Sr2Pb2Mg2P2BiSb (Cm)

Sr2Pb2Mg2P2BiSb was modelled from SrCaMgPSb (Cmc21) by replacing 50% of the Sb by Bi in an ordered pattern, then replacing Ca by Pb.

VASP relaxed the cell in PBEsol, with PBE PAW potentials (Mg, P, Sr_sv, Sb, Pb_d, Bi_d), a 520 eV cutoff, Gaussian smearing of 0.02 eV. That geometry also served for the hybrid HSE06 (VASP). A copy was also relaxed with the machine-learned potential PET-MAD-S 1.6.

Computing times, on virtual CPUs of a shared Intel Xeon server
Method | k-points | One run
PBEsol (VASP) | 6×4×6 | 4.4 min on 2 CPUs
HSE12 (VASP) | 3×2×3 | 3 min on 12 CPUs
HSE06 (VASP) | 4×2×4 | 7.1 min on 16 CPUs
PET-MAD-S 1.6 | n/a | under 1 s on 1 CPU
One run is the wall time to compute the 10-atom cell from scratch, at fixed geometry with those k-points, plus any analysis of its bands, orbitals and charges, which differs between methods. Semilocal runs correct the energies, forces and stresses of HSE06 (VASP) for a coarse k-mesh, and a single run's time leaves them out.

Spin-orbit coupling is left out of the properties listed below, though the crystal holds Bi, Pb and Sb. The formation energy's elemental references include orthorhombic P. The HSE06 k-mesh is coarse, which can put its gap about 0.05 eV off.

data_Sr2Pb2Mg2P2BiSb
_symmetry_space_group_name_H-M 'Cm'
_symmetry_Int_Tables_number 8
_cell_length_a 16.246
_cell_length_b 4.427
_cell_length_c 7.875
_cell_angle_alpha 90
_cell_angle_beta 90.01
_cell_angle_gamma 90
loop_
_atom_site_label
_atom_site_fract_x
_atom_site_fract_y
_atom_site_fract_z
Mg1 0.5857 0 0.2873
Mg2 0.412 0 0.7807
P1 0.8398 0 0.8837
P2 0.1589 0 0.3864
Pb1 0.9684 0 0.1136
Pb2 0.0293 0 0.6127
Sr1 0.7676 0 0.5351
Sr2 0.2368 0 0.0437
Bi1 0.5888 0 0.8973
Sb1 0.4127 0 0.3984

Property | PBEsol | HSE06 | PET-MAD-S 1.6
Band gap (eV) | 0.35 | 0.71 | n/a
Formation energy (eV/atom) | −0.556 | n/a | −0.684
Volume per atom (Å³) | 28.32 | n/a | 29.17
Bulk modulus (GPa) | n/a | n/a | 33

In PBEsol the gap is indirect; the valence edge is mainly Bi p and Sb p. r2SCAN in the program VASP has no result, as its relaxation didn't settle in 14 steps.

At 0 K, PET-MAD-S 1.6 finds no imaginary vibration in a supercell of 20 atoms.